Computed properties of Pb4HgSe2Te3 (Cm)

The starting structure is that of PbTe (Fm-3m), with 1/5 of the Pb replaced by Hg and 2/5 of the Te replaced by Se in one ordered arrangement.

Method
The geometry is from HSE06 (VASP, 450 eV cutoff) under symmetry constraints. Values from r2SCAN (VASP) and the machine-learned potential PET-OMAD-S follow a separate relaxation.

Computing times, on virtual CPUs of a shared Intel Xeon server
Method | k-points | One run
HSE06 (VASP) | 3×3×3 | 9.7 min on 16 CPUs
r2SCAN (VASP) | 6×6×6 | 4 min on 16 CPUs
v2-sregTM (VASP) | 6×6×6 | 3.3 min on 6 CPUs
PET-OMAD-S | n/a | under 1 s on 1 CPU
One run is the wall time to compute the 10-atom cell from scratch, at fixed geometry with those k-points, plus any analysis of its bands, orbitals and charges, which differs between methods. Semilocal runs correct the energies, forces and stresses of HSE06 (VASP) for a coarse k-mesh, and a single run's time leaves them out.

A machine-learned potential finds that this structure, once disturbed, distorts and gains at least 14 meV per atom. Spin-orbit coupling is left out of the properties listed below, though the crystal holds Hg, Pb and Te. The HSE06 k-mesh is coarse, which can put its gap about 0.1 eV off.

Structure
The crystal is monoclinic (Cm). Its primitive cell in extended XYZ format, in Å:
10
Lattice="0 -4.426 0 -7.4365 2.213 -0.2009 -2.2861 2.213 -9.7153" pbc="T T T"
Se -6.995 0 -4.082
Se -3.129 0 -6.063
Te -7.301 -2.213 -0.245
Te -3.153 -2.213 -2.382
Te -6.482 2.213 -7.998
Hg -1.183 0 -2.585
Pb -4.94 2.213 -4.972
Pb -8.436 0 -6.616
Pb -4.272 0 -8.675
Pb -5.299 0 -1.205

Properties
Property | Method and value
Band gap (eV) | HSE06 gives 0.80, r2SCAN gives 0.51
Formation energy (eV/atom) | HSE06 gives −0.414, r2SCAN gives −0.450, PET-OMAD-S gives −0.340
Volume per atom (Å³) | HSE06 gives 31.77, r2SCAN gives 31.96, PET-OMAD-S gives 30.33
Harmonic-mean hole mass (m_e) | r2SCAN gives 0.26

In HSE06 the gap is indirect. PBEsol in the program GPAW disagrees on the band gap, giving 0.12 eV. The tight-binding model GFN1-xTB disagrees on the volume per atom, giving 27.81 Å³.

Stability
At 0 K, PET-OMAD-S finds it unstable against strain.